Relaxed structures: TaRhNiZn

In TaRhNiZn, one Ta atom in 8 was replaced by Ti, Nb or W. All runs used one cell of 32 atoms, in which the atoms and the lattice relaxed.

TaRhNiZn (I-4m2), relaxed in HSE06:
{"group": "I-4m2", "cell": {"a": 3.905, "c": 7.179}, "sites": [["Ni", "2c", 0, 0.5, 0.25], ["Rh", "2d", 0, 0.5, 0.75], ["Ta", "2a", 0, 0, 0], ["Zn", "2b", 0, 0, 0.5]]}

Ti substituting for Ta in TaRhNiZn (I-4m2), 1 in 8, relaxed in r2SCAN:
{"group": "I-4m2", "cell": {"a": 7.754, "c": 14.482}, "sites": [["Ni", "8i", 0, 0.2495, 0.6248], ["Ni", "8i", 0, 0.2502, 0.125], ["Rh", "8i", 0, 0.2495, 0.8748], ["Rh", "8i", 0, 0.2496, 0.3754], ["Ta", "2b", 0, 0, 0.5], ["Ta", "4f", 0, 0.5, 0.5003], ["Ta", "8h", 0.2499, 0.2501, 0.25], ["Ti", "2a", 0, 0, 0], ["Zn", "2c", 0, 0.5, 0.25], ["Zn", "2d", 0, 0.5, 0.75], ["Zn", "4e", 0, 0, 0.2497], ["Zn", "8g", 0.2475, 0.2475, 0]]}

Ti substituting for Ta in TaRhNiZn (I-4m2), 1 in 8, relaxed in PBEsol:
{"group": "I-4m2", "cell": {"a": 7.702, "c": 14.49}, "sites": [["Ni", "8i", 0, 0.2496, 0.6248], ["Ni", "8i", 0, 0.2501, 0.1248], ["Rh", "8i", 0, 0.2493, 0.8749], ["Rh", "8i", 0, 0.2497, 0.3754], ["Ta", "2b", 0, 0, 0.5], ["Ta", "4f", 0, 0.5, 0.5004], ["Ta", "8h", 0.2498, 0.2502, 0.25], ["Ti", "2a", 0, 0, 0], ["Zn", "2c", 0, 0.5, 0.25], ["Zn", "2d", 0, 0.5, 0.75], ["Zn", "4e", 0, 0, 0.2498], ["Zn", "8g", 0.2475, 0.2475, 0]]}

Ti substituting for Ta in TaRhNiZn (I-4m2), 1 in 8, relaxed in HSE06:
{"group": "I-4m2", "cell": {"a": 7.789, "c": 14.365}, "sites": [["Ni", "8i", 0, 0.2494, 0.6248], ["Ni", "8i", 0, 0.2499, 0.1248], ["Rh", "8i", 0, 0.2497, 0.3753], ["Rh", "8i", 0, 0.2498, 0.8747], ["Ta", "2b", 0, 0, 0.5], ["Ta", "4f", 0, 0.5, 0.5003], ["Ta", "8h", 0.2498, 0.2502, 0.25], ["Ti", "2a", 0, 0, 0], ["Zn", "2c", 0, 0.5, 0.25], ["Zn", "2d", 0, 0.5, 0.75], ["Zn", "4e", 0, 0, 0.2496], ["Zn", "8g", 0.2475, 0.2475, 0]]}

Nb substituting for Ta in TaRhNiZn (I-4m2), 1 in 8, relaxed in r2SCAN:
{"group": "I-4m2", "cell": {"a": 7.768, "c": 14.508}, "sites": [["Nb", "2a", 0, 0, 0], ["Ni", "8i", 0, 0.25, 0.6249], ["Ni", "8i", 0, 0.2503, 0.1257], ["Rh", "8i", 0, 0.2498, 0.3749], ["Rh", "8i", 0, 0.2505, 0.8746], ["Ta", "2b", 0, 0, 0.5], ["Ta", "4f", 0, 0.5, 0.0003], ["Ta", "8h", 0.2498, 0.2502, 0.75], ["Zn", "2c", 0, 0.5, 0.25], ["Zn", "2d", 0, 0.5, 0.75], ["Zn", "4e", 0, 0, 0.2498], ["Zn", "8g", 0.2499, 0.2499, 0]]}

Nb substituting for Ta in TaRhNiZn (I-4m2), 1 in 8, relaxed in PBEsol:
{"group": "I-4m2", "cell": {"a": 7.711, "c": 14.533}, "sites": [["Nb", "2a", 0, 0, 0], ["Ni", "8i", 0, 0.25, 0.6249], ["Ni", "8i", 0, 0.2502, 0.1257], ["Rh", "8i", 0, 0.2498, 0.3749], ["Rh", "8i", 0, 0.2503, 0.8746], ["Ta", "2b", 0, 0, 0.5], ["Ta", "4f", 0, 0.5, 0.0003], ["Ta", "8h", 0.2498, 0.2502, 0.75], ["Zn", "2c", 0, 0.5, 0.25], ["Zn", "2d", 0, 0.5, 0.75], ["Zn", "4e", 0, 0, 0.2499], ["Zn", "8g", 0.2497, 0.2497, 0]]}

Nb substituting for Ta in TaRhNiZn (I-4m2), 1 in 8, relaxed in HSE06:
{"group": "I-4m2", "cell": {"a": 7.809, "c": 14.362}, "sites": [["Nb", "2a", 0, 0, 0], ["Ni", "8i", 0, 0.25, 0.6249], ["Ni", "8i", 0, 0.2502, 0.1255], ["Rh", "8i", 0, 0.2498, 0.3749], ["Rh", "8i", 0, 0.2502, 0.8748], ["Ta", "2b", 0, 0, 0.5], ["Ta", "4f", 0, 0.5, 0.0003], ["Ta", "8h", 0.2498, 0.2502, 0.75], ["Zn", "2c", 0, 0.5, 0.25], ["Zn", "2d", 0, 0.5, 0.75], ["Zn", "4e", 0, 0, 0.2498], ["Zn", "8g", 0.2498, 0.2498, 0]]}

W substituting for Ta in TaRhNiZn (I-4m2), 1 in 8, relaxed in r2SCAN:
{"group": "I-4m2", "cell": {"a": 7.749, "c": 14.509}, "sites": [["Ni", "8i", 0, 0.2472, 0.1255], ["Ni", "8i", 0, 0.2508, 0.6246], ["Rh", "8i", 0, 0.2466, 0.8744], ["Rh", "8i", 0, 0.2503, 0.3754], ["Ta", "2b", 0, 0, 0.5], ["Ta", "4f", 0, 0.5, 0.0001], ["Ta", "8h", 0.2497, 0.2503, 0.75], ["W", "2a", 0, 0, 0], ["Zn", "2c", 0, 0.5, 0.25], ["Zn", "2d", 0, 0.5, 0.75], ["Zn", "4e", 0, 0, 0.252], ["Zn", "8g", 0.2469, 0.2469, 0]]}

W substituting for Ta in TaRhNiZn (I-4m2), 1 in 8, relaxed in PBEsol:
{"group": "I-4m2", "cell": {"a": 7.695, "c": 14.529}, "sites": [["Ni", "8i", 0, 0.2473, 0.1253], ["Ni", "8i", 0, 0.2507, 0.6247], ["Rh", "8i", 0, 0.2467, 0.8747], ["Rh", "8i", 0, 0.2504, 0.3753], ["Ta", "2b", 0, 0, 0.5], ["Ta", "4f", 0, 0.5, 0], ["Ta", "8h", 0.2497, 0.2503, 0.75], ["W", "2a", 0, 0, 0], ["Zn", "2c", 0, 0.5, 0.25], ["Zn", "2d", 0, 0.5, 0.75], ["Zn", "4e", 0, 0, 0.2518], ["Zn", "8g", 0.2472, 0.2472, 0]]}

W substituting for Ta in TaRhNiZn (I-4m2), 1 in 8, relaxed in HSE06:
{"group": "I-4m2", "cell": {"a": 7.785, "c": 14.384}, "sites": [["Ni", "8i", 0, 0.2473, 0.1262], ["Ni", "8i", 0, 0.2508, 0.6244], ["Rh", "8i", 0, 0.2467, 0.8743], ["Rh", "8i", 0, 0.2502, 0.3754], ["Ta", "2b", 0, 0, 0.5], ["Ta", "4f", 0, 0.5, 0.0004], ["Ta", "8h", 0.2496, 0.2504, 0.75], ["W", "2a", 0, 0, 0], ["Zn", "2c", 0, 0.5, 0.25], ["Zn", "2d", 0, 0.5, 0.75], ["Zn", "4e", 0, 0, 0.252], ["Zn", "8g", 0.2463, 0.2463, 0]]}
